Relaxed structures: CoAg

Films of CoAg with (11-20) faces were cut to different thicknesses. Each has the bulk's composition, and bare surfaces. The in-plane lattice was held at the bulk's, and all atoms relaxed.

The (11-20) surface of CoAg (P-6m2), 4.1 Å film, spin-polarized, relaxed in PBE (VASP):
6
Lattice="4.5929 0 0 0 4.692 0 0 0 15.7139" pbc="T T F"
Ag 2.296 0.851 6.376
Co 0 2.24 6.803
Ag 2.296 3.226 7.857
Co 0 4.668 7.857
Co 0 2.24 8.911
Ag 2.296 0.851 9.338

The (11-20) surface of CoAg (P-6m2), 5.4 Å film, spin-polarized, relaxed in PBE (VASP):
8
Lattice="4.5929 0 0 0 4.692 0 0 0 17.0709" pbc="T T F"
Ag 2.296 0.865 6.344
Co 0 2.179 7.026
Ag 2.296 3.235 7.757
Co 0 4.67 7.808
Ag 2.296 0.889 9.313
Co 0 2.324 9.263
Co 0 4.525 10.045
Ag 2.296 3.211 10.727

The (11-20) surface of CoAg (P-6m2), 6.8 Å film, spin-polarized, relaxed in PBE (VASP):
10
Lattice="4.5929 0 0 0 4.692 0 0 0 18.4279" pbc="T T F"
Ag 2.296 0.844 6.294
Co 0 2.128 7.005
Ag 2.296 3.223 7.702
Co 0 4.661 7.986
Ag 2.296 0.883 9.214
Co 0 2.428 9.214
Co 0 4.661 10.442
Ag 2.296 3.223 10.726
Co 0 2.128 11.423
Ag 2.296 0.844 12.134

The (11-20) surface of CoAg (P-6m2), 8.1 Å film, spin-polarized, relaxed in PBE (VASP):
12
Lattice="4.5929 0 0 0 4.692 0 0 0 19.7848" pbc="T T F"
Ag 2.296 0.864 6.261
Co 0 2.049 7.194
Ag 2.296 3.238 7.638
Co 0 4.55 8.017
Ag 2.296 0.92 9.135
Co 0 2.455 9.394
Co 0 0.109 10.391
Ag 2.296 3.266 10.65
Co 0 2.204 11.768
Ag 2.296 0.892 12.147
Co 0 4.395 12.591
Ag 2.296 3.21 13.524
